Cd5HgS3Te3 (Pm)

The starting structure is that of CdTe (F-43m), with 1/2 of the Te replaced by S and 1/6 of the Cd replaced by Hg in one ordered arrangement.

We optimised the atoms and lattice with plane-wave PBE in Quantum ESPRESSO, keeping the symmetry. We then ran the hybrid HSE06 (VASP) on the result. For comparison we relaxed it with the machine-learned potential PET-OMAD-S+D3(BJ).

Computing times, on virtual CPUs of a shared server
Method | k-points | One run
PBE (Quantum ESPRESSO) | 4×6×3 | 3 min on 8 CPUs
mBJ (VASP) | 4×6×3 | not given
HSE06 (VASP) | 2×4×2 | not given
PET-OMAD-S+D3(BJ) | n/a | under 1 s on 1 CPU
One run is the wall time to compute the 12-atom cell from scratch, at fixed geometry with those k-points, plus any analysis of its bands, orbitals and charges, which differs between methods.

Spin-orbit coupling is left out of the properties listed below, though the crystal holds Hg and Te. The formation energy's elemental references include the S8 molecule.

The crystal is monoclinic (Pm). Its primitive cell in extended XYZ format, in Å:
12
Lattice="7.6853 0 0.0314 0 -4.4576 0 -0.0443 0 -10.8706" pbc="T T T"
S 3.747 -2.229 -2.619
S 1.34 -2.229 -6.459
S 2.523 0 -9.968
Cd 0.186 0 -0.024
Cd 4.897 0 -3.358
Cd 6.528 -2.229 -7.042
Cd 1.451 -2.229 -3.857
Cd 2.399 0 -7.389
Te 0.023 0 -2.841
Te 4.997 0 -6.202
Te 6.369 -2.229 -9.896
Hg 3.679 -2.229 -10.847

Hg has 3 S at 2.64 to 2.66 and 1 Te at 2.85 Å.

At 0 K, PET-OMAD-S+D3(BJ) finds no imaginary vibration in a supercell of 24 atoms.

Property | PBE | HSE06 | PET-OMAD-S+D3(BJ)
Band gap (eV) | 0.09 | 0.89 | n/a
Formation energy (eV/atom) | −0.441 | n/a | −0.382
Volume per atom (Å³) | 31.03 | n/a | 28.18
Bulk modulus (GPa) | n/a | n/a | 53

The PBE gap is so narrow that the bands may be crossed or inverted.